Relaxed structures: ZrSSe

In a sheet of ZrSSe, every Zr atom was replaced by Ti, Sn or Pt. Each began in the structure of ZrSSe, and the atoms and the in-plane lattice relaxed within its symmetry.

A sheet of SnSSe, relaxed in PBE (GPAW):
3
Lattice="3.7786 0 0 -1.8893 3.2724 0 0 0 16.0162" pbc="T T F"
S 0 2.182 6.458
Sn 0 0 7.915
Se 1.889 1.091 9.529

A sheet of PtSSe, relaxed in PBE (GPAW):
3
Lattice="3.6593 0 0 -1.8296 3.169 0 0 0 15.9408" pbc="T T F"
S 0 2.113 6.679
Pt 0 0 7.887
Se 1.83 1.056 9.226

A sheet of TiSSe, held on the lattice of ZrSSe, relaxed in PBE (GPAW):
3
Lattice="3.7349 0 0 -1.8675 3.2345 0 0 0 16.0566" pbc="T T F"
S 0 2.156 6.673
Ti 0 0 7.879
Se 1.867 1.078 9.412
